Relaxed structures: In2MoO6

In In2MoO6, every Mo atom was replaced by Cr or W. Each began in the structure of In2MoO6, and the atoms and the lattice relaxed within its symmetry.

In2MoO6 (I-42m), relaxed in r2SCAN (VASP):
{"group": "I-42m", "cell": {"a": 3.972, "c": 14.757}, "sites": [["In", "4e", 0, 0, 0.3137], ["Mo", "2a", 0, 0, 0], ["O", "4d", 0, 0.5, 0.25], ["O", "8i", 0.2491, 0.2491, 0.0732]]}

In2MoO6 (I-42m), relaxed in LDA (GPAW):
{"group": "I-42m", "cell": {"a": 3.91, "c": 14.526}, "sites": [["In", "4e", 0, 0, 0.3142], ["Mo", "2a", 0, 0, 0], ["O", "4d", 0, 0.5, 0.25], ["O", "8i", 0.2498, 0.2498, 0.0727]]}

In2MoO6 (I-42m), relaxed in LAK (VASP):
{"group": "I-42m", "cell": {"a": 3.997, "c": 14.87}, "sites": [["In", "4e", 0, 0, 0.3141], ["Mo", "2a", 0, 0, 0], ["O", "4d", 0, 0.5, 0.25], ["O", "8i", 0.2487, 0.2487, 0.0727]]}

In2CrO6 (I-42m), relaxed in PBEsol (VASP):
{"group": "I-42m", "cell": {"a": 3.94, "c": 14.193}, "sites": [["Cr", "2a", 0, 0, 0], ["In", "4e", 0, 0, 0.3174], ["O", "4d", 0, 0.5, 0.25], ["O", "8i", 0.2375, 0.2375, 0.0687]]}

In2CrO6 (I-42m), relaxed in LAK (VASP):
{"group": "I-42m", "cell": {"a": 3.971, "c": 14.368}, "sites": [["Cr", "2a", 0, 0, 0], ["In", "4e", 0, 0, 0.3173], ["O", "4d", 0, 0.5, 0.25], ["O", "8i", 0.2377, 0.2377, 0.0687]]}

In2WO6 (I-42m), unstable to distortion according to a learned potential, relaxed in PBEsol (VASP):
{"group": "I-42m", "cell": {"a": 3.971, "c": 14.803}, "sites": [["In", "4e", 0, 0, 0.3135], ["O", "4d", 0, 0.5, 0.25], ["O", "8i", 0.248, 0.248, 0.5736], ["W", "2a", 0, 0, 0]]}

In2WO6 (I-42m), unstable to distortion according to a learned potential, relaxed in LDA (GPAW):
{"group": "I-42m", "cell": {"a": 3.916, "c": 14.579}, "sites": [["In", "4e", 0, 0, 0.3138], ["O", "4d", 0, 0.5, 0.25], ["O", "8i", 0.2482, 0.2482, 0.5732], ["W", "2a", 0, 0, 0]]}

In2WO6 (I-42m), unstable to distortion according to a learned potential, relaxed in LAK (VASP):
{"group": "I-42m", "cell": {"a": 4.006, "c": 14.905}, "sites": [["In", "4e", 0, 0, 0.3136], ["O", "4d", 0, 0.5, 0.25], ["O", "8i", 0.2495, 0.2495, 0.5733], ["W", "2a", 0, 0, 0]]}

In2CrO6 (I-42m), held on the lattice of In2MoO6, relaxed in r2SCAN (VASP):
{"group": "I-42m", "cell": {"a": 3.972, "c": 14.757}, "sites": [["Cr", "2a", 0, 0, 0], ["In", "4e", 0, 0, 0.3176], ["O", "4d", 0, 0.5, 0.25], ["O", "8i", 0.2359, 0.2359, 0.0682]]}

In2CrO6 (I-42m), held on the lattice of In2MoO6, relaxed in PBEsol (VASP):
{"group": "I-42m", "cell": {"a": 3.965, "c": 14.745}, "sites": [["Cr", "2a", 0, 0, 0], ["In", "4e", 0, 0, 0.3182], ["O", "4d", 0, 0.5, 0.25], ["O", "8i", 0.2355, 0.2355, 0.0677]]}

In2CrO6 (I-42m), held on the lattice of In2MoO6, relaxed in LAK (VASP):
{"group": "I-42m", "cell": {"a": 3.997, "c": 14.871}, "sites": [["Cr", "2a", 0, 0, 0], ["In", "4e", 0, 0, 0.3179], ["O", "4d", 0, 0.5, 0.25], ["O", "8i", 0.2358, 0.2358, 0.0678]]}
